Relaxed structures: YAu4Sn

One point defect at a time was put into YAu4Sn: Y vacancy; Sn vacancy. The perfect cell has 24 atoms. Its lattice was held, and the atoms relaxed.

YAu4Sn (P4/mmm), relaxed in PBEsol:
{"group": "P4/mmm", "cell": {"a": 3.659, "c": 8.909}, "sites": [["Au", "2g", 0, 0, 0.3329], ["Au", "2h", 0.5, 0.5, 0.1693], ["Sn", "1d", 0.5, 0.5, 0.5], ["Y", "1a", 0, 0, 0]]}

YAu4Sn (P4/mmm), relaxed in r2SCAN+SOC:
{"group": "P4/mmm", "cell": {"a": 3.7, "c": 8.919}, "sites": [["Au", "2g", 0, 0, 0.334], ["Au", "2h", 0.5, 0.5, 0.1695], ["Sn", "1d", 0.5, 0.5, 0.5], ["Y", "1a", 0, 0, 0]]}

A neutral Y vacancy in YAu4Sn (P4/mmm), 24-atom cell, relaxed in r2SCAN:
{"group": "I4/mmm", "cell": {"a": 7.414, "c": 17.928}, "sites": [["Au", "4e", 0, 0, 0.159], ["Au", "4e", 0, 0, 0.3301], ["Au", "8g", 0, 0.5, 0.1665], ["Au", "16m", 0.2447, 0.2447, 0.0814], ["Sn", "8f", 0.25, 0.25, 0.25], ["Y", "2b", 0, 0, 0.5], ["Y", "4c", 0, 0.5, 0]]}

A neutral Y vacancy in YAu4Sn (P4/mmm), 24-atom cell, relaxed in PBEsol:
{"group": "I4/mmm", "cell": {"a": 7.318, "c": 17.817}, "sites": [["Au", "4e", 0, 0, 0.1609], ["Au", "4e", 0, 0, 0.3325], ["Au", "8g", 0, 0.5, 0.166], ["Au", "16m", 0.2435, 0.2435, 0.0818], ["Sn", "8f", 0.25, 0.25, 0.25], ["Y", "2b", 0, 0, 0.5], ["Y", "4c", 0, 0.5, 0]]}

A neutral Y vacancy in YAu4Sn (P4/mmm), 24-atom cell, relaxed in r2SCAN+SOC:
{"group": "I4/mmm", "cell": {"a": 7.399, "c": 17.837}, "sites": [["Au", "4e", 0, 0, 0.1586], ["Au", "4e", 0, 0, 0.33], ["Au", "8g", 0, 0.5, 0.1666], ["Au", "16m", 0.2442, 0.2442, 0.0817], ["Sn", "8f", 0.25, 0.25, 0.25], ["Y", "2b", 0, 0, 0.5], ["Y", "4c", 0, 0.5, 0]]}

A neutral Sn vacancy in YAu4Sn (P4/mmm), 24-atom cell, relaxed in r2SCAN:
{"group": "I4/mmm", "cell": {"a": 7.414, "c": 17.928}, "sites": [["Au", "4e", 0, 0, 0.1647], ["Au", "4e", 0, 0, 0.3389], ["Au", "8g", 0, 0.5, 0.1651], ["Au", "16m", 0.2416, 0.2416, 0.4187], ["Sn", "2a", 0, 0, 0], ["Sn", "4c", 0, 0.5, 0], ["Y", "8f", 0.25, 0.25, 0.25]]}

A neutral Sn vacancy in YAu4Sn (P4/mmm), 24-atom cell, relaxed in PBEsol:
{"group": "I4/mmm", "cell": {"a": 7.318, "c": 17.817}, "sites": [["Au", "4e", 0, 0, 0.1639], ["Au", "4e", 0, 0, 0.3387], ["Au", "8g", 0, 0.5, 0.1649], ["Au", "16m", 0.2417, 0.2417, 0.4182], ["Sn", "2a", 0, 0, 0], ["Sn", "4c", 0, 0.5, 0], ["Y", "8f", 0.25, 0.25, 0.25]]}

A neutral Sn vacancy in YAu4Sn (P4/mmm), 24-atom cell, relaxed in r2SCAN+SOC:
{"group": "I4/mmm", "cell": {"a": 7.399, "c": 17.837}, "sites": [["Au", "4e", 0, 0, 0.1641], ["Au", "4e", 0, 0, 0.3394], ["Au", "8g", 0, 0.5, 0.1648], ["Au", "16m", 0.2412, 0.2412, 0.4188], ["Sn", "2a", 0, 0, 0], ["Sn", "4c", 0, 0.5, 0], ["Y", "8f", 0.25, 0.25, 0.25]]}
